Relaxed structures: CdZnGeO4

One point defect at a time was put into CdZnGeO4: Ge vacancy (6-fold site); F interstitial. The perfect cell has 28 atoms. Its lattice was held, and the atoms relaxed.

CdZnGeO4 (Cm), relaxed in PBEsol:
{"group": "Cm", "cell": {"a": 17.027, "b": 3.213, "c": 6.066, "beta": 98.26}, "sites": [["Cd", "2a", 0.0088, 0, 0.008], ["Cd", "2a", 0.1805, 0.5, 0.8923], ["Ge", "2a", 0.001, 0.5, 0.5072], ["Ge", "2a", 0.1771, 0, 0.3927], ["O", "2a", 0.0492, 0.5, 0.7947], ["O", "2a", 0.0705, 0, 0.4373], ["O", "2a", 0.1517, 0, 0.1035], ["O", "2a", 0.1923, 0.5, 0.5377], ["O", "2a", 0.2905, 0, 0.401], ["O", "2a", 0.3131, 0.5, 0.9262], ["O", "2a", 0.4396, 0.5, 0.573], ["O", "2a", 0.4564, 0, 0.2079], ["Zn", "2a", 0.3282, 0.5, 0.5997], ["Zn", "2a", 0.3411, 0, 0.1189]]}

CdZnGeO4 (Cm), relaxed in r2SCAN+rVV10:
{"group": "Cm", "cell": {"a": 16.977, "b": 3.189, "c": 6.069, "beta": 98.39}, "sites": [["Cd", "2a", 0.3195, 0, 0.1085], ["Cd", "2a", 0.4918, 0.5, 0.9933], ["Ge", "2a", 0.3232, 0.5, 0.607], ["Ge", "2a", 0.4989, 0, 0.4933], ["O", "2a", 0.0434, 0.5, 0.79], ["O", "2a", 0.0604, 0, 0.4285], ["O", "2a", 0.1862, 0, 0.074], ["O", "2a", 0.21, 0.5, 0.5995], ["O", "2a", 0.308, 0, 0.463], ["O", "2a", 0.3482, 0.5, 0.8943], ["O", "2a", 0.4294, 0.5, 0.5626], ["O", "2a", 0.4507, 0, 0.2079], ["Zn", "2a", 0.1588, 0.5, 0.8788], ["Zn", "2a", 0.1717, 0, 0.3993]]}

A neutral Ge vacancy (6-fold site) in CdZnGeO4 (Cm), 28-atom cell, spin-polarized, relaxed in r2SCAN:
27
Lattice="0 6.4098 0 0.7462 -3.2049 -6.0314 -8.5121 -1.6024 0.1833" pbc="T T T"
Cd 0.73 -0.025 -5.95
Cd -7.746 -4.752 -5.797
O -4.542 -1.623 -5.317
Zn -2.366 -1.532 -5.308
O -5.312 1.452 -5.245
Zn -2.085 1.609 -5.23
O -0.451 -1.583 -5.123
O -0.216 1.754 -4.697
O -6.726 -1.275 -3.68
Ge -4.921 -1.542 -3.601
Ge -5.074 1.572 -3.526
O -3.164 1.677 -3.546
O -2.959 -1.62 -3.347
O -6.83 1.492 -3.097
Ge -7.865 0.003 -2.815
O -4.993 3.263 -2.778
O -4.727 -0.013 -2.623
O -0.675 0.364 -2.472
Zn -2.557 0.058 -2.352
Zn -2.628 3.192 -2.267
O -0.78 2.635 -2.213
O -7.323 -0.084 -1.007
O -7.883 3.193 -0.924
Cd -5.728 3.117 -0.75
Cd -5.237 -0.235 -0.494
O -3.02 0.012 -0.377
O -3.284 3.314 -0.395

A neutral Ge vacancy (6-fold site) in CdZnGeO4 (Cm), 28-atom cell, spin-polarized, relaxed in PBEsol:
27
Lattice="0 6.4263 0 0.744 -3.2132 -6.0205 -8.5116 -1.6066 0.1799" pbc="T T T"
Cd 0.704 -0.037 -5.963
O -4.514 -1.64 -5.339
Zn -2.301 -1.561 -5.316
O -5.352 1.498 -5.225
Zn -2.116 1.606 -5.228
O -0.389 -1.607 -5.148
O -0.248 1.752 -4.701
O -6.732 -1.253 -3.736
Ge -4.931 -1.546 -3.623
Ge -5.09 1.587 -3.503
O -3.167 1.688 -3.525
O -2.942 -1.622 -3.365
O -6.843 1.506 -3.036
Ge -7.909 0.014 -2.822
O -4.997 3.288 -2.755
O -4.712 -0.021 -2.627
Zn -2.565 0.056 -2.358
O -0.691 0.378 -2.404
Zn -2.619 3.213 -2.272
O -0.776 2.698 -2.127
O -7.306 -0.144 -1.032
O -7.814 3.171 -0.866
Cd -5.675 3.17 -0.703
Cd -5.245 -0.232 -0.51
O -3.06 -0.028 -0.394
O -3.304 3.312 -0.396
Cd -0.025 0.033 -0.009

A neutral Ge vacancy (6-fold site) in CdZnGeO4 (Cm), 28-atom cell, spin-polarized, relaxed in r2SCAN+rVV10:
27
Lattice="0 6.3778 0 0.75 -3.1889 -6.0225 -8.4864 -1.5945 0.1915" pbc="T T T"
Cd 0.402 0.037 -5.988
Cd -7.577 1.752 -5.508
O -4.525 -1.542 -5.415
Zn -2.372 -1.466 -5.344
O -5.253 1.302 -5.243
Zn -2.022 1.693 -5.203
O -0.461 -1.57 -4.887
O -0.173 1.767 -4.593
Ge -4.881 -1.527 -3.657
O -6.671 -1.274 -3.688
Ge -4.967 1.541 -3.528
O -3.093 1.669 -3.55
O -2.948 -1.612 -3.416
O -6.738 1.507 -3.012
Ge -7.782 -0.025 -2.742
O -4.924 3.251 -2.736
O -4.667 -0.026 -2.61
O -0.613 0.25 -2.633
Zn -2.497 0.026 -2.327
Zn -2.575 3.208 -2.306
O -0.728 2.616 -2.169
O -7.26 -0.131 -0.965
Cd -6.263 2.859 -1.007
O -8.333 3.352 -0.945
Cd -5.171 -0.32 -0.464
O -2.97 0.049 -0.388
O -2.883 3.34 -0.365

A neutral F interstitial in CdZnGeO4 (Cm), 28-atom cell, spin-polarized, relaxed in r2SCAN:
29
Lattice="0 6.4098 0 0.7462 -3.2049 -6.0314 -8.5121 -1.6024 0.1833" pbc="T T T"
Cd -7.629 -1.636 -5.831
O -5.252 -1.613 -5.257
Zn -2.02 -1.598 -5.311
O -5.326 1.61 -5.238
Zn -2.066 1.595 -5.155
O -0.072 -1.604 -4.779
O -0.104 1.6 -4.795
Ge -4.966 -1.604 -3.535
O -3.078 -1.607 -3.514
Ge -5.014 1.604 -3.526
O -3.13 1.609 -3.501
O -6.835 -1.605 -3.212
O -6.851 1.605 -3.174
Ge -8.081 0.001 -2.829
Ge -8.079 3.205 -2.832
O -0.656 -0.059 -2.715
O -4.876 -0.002 -2.674
O -4.889 3.207 -2.66
O -0.669 3.268 -2.732
Zn -2.571 0.033 -2.261
Zn -2.577 3.177 -2.244
O -7.497 -0.001 -1.117
F -1.619 1.617 -1.142
O -7.598 3.202 -1.064
Cd -5.363 -0.026 -0.525
Cd -5.42 3.226 -0.526
O -3.204 -0.097 -0.284
O -3.249 3.297 -0.279
Cd -8.436 -1.572 0.155

A neutral F interstitial in CdZnGeO4 (Cm), 28-atom cell, spin-polarized, relaxed in PBEsol:
29
Lattice="0 6.4263 0 0.744 -3.2132 -6.0205 -8.5116 -1.6066 0.1799" pbc="T T T"
Cd -7.622 -1.637 -5.815
O -5.265 -1.617 -5.262
Zn -2.022 -1.603 -5.31
O -5.344 1.616 -5.241
Zn -2.067 1.598 -5.162
O -0.073 -1.607 -4.787
O -0.108 1.606 -4.801
Ge -4.964 -1.609 -3.531
O -3.07 -1.612 -3.515
Ge -5.011 1.608 -3.521
O -3.123 1.613 -3.504
O -6.837 -1.611 -3.204
O -6.852 1.61 -3.16
Ge -8.098 0.004 -2.819
Ge -8.075 3.213 -2.829
O -0.663 -0.059 -2.716
O -4.866 -0.003 -2.657
O -0.674 3.277 -2.729
O -4.878 3.215 -2.641
Zn -2.577 0.03 -2.262
Zn -2.582 3.187 -2.245
F -1.62 1.617 -1.155
O -7.497 -0.002 -1.099
O -7.595 3.213 -1.046
Cd -5.362 -0.027 -0.518
Cd -5.417 3.237 -0.517
O -3.209 -0.093 -0.29
O -3.251 3.299 -0.284
Cd -8.429 -1.578 0.16

A neutral F interstitial in CdZnGeO4 (Cm), 28-atom cell, spin-polarized, relaxed in r2SCAN+rVV10:
29
Lattice="0 6.3778 0 0.75 -3.1889 -6.0225 -8.4864 -1.5945 0.1915" pbc="T T T"
Cd -7.607 -1.631 -5.822
Zn -2.009 -1.588 -5.295
O -5.245 -1.606 -5.241
O -5.314 1.602 -5.224
Zn -2.05 1.586 -5.14
O -0.069 -1.595 -4.774
O -0.094 1.59 -4.795
Ge -4.948 -1.596 -3.523
O -3.063 -1.598 -3.513
Ge -4.995 1.596 -3.514
O -3.114 1.6 -3.496
O -6.813 -1.6 -3.194
O -6.828 1.599 -3.159
Ge -8.057 -0.001 -2.817
Ge -8.048 3.189 -2.823
O -0.655 -0.056 -2.715
O -4.855 -0.003 -2.656
O -0.669 3.248 -2.738
O -4.865 3.191 -2.641
Zn -2.561 0.031 -2.251
Zn -2.569 3.165 -2.234
O -7.467 0.001 -1.109
F -1.601 1.615 -1.136
O -7.576 3.183 -1.054
Cd -5.34 -0.025 -0.513
Cd -5.405 3.208 -0.517
O -3.185 -0.096 -0.284
O -3.238 3.281 -0.278
Cd -8.417 -1.563 0.156
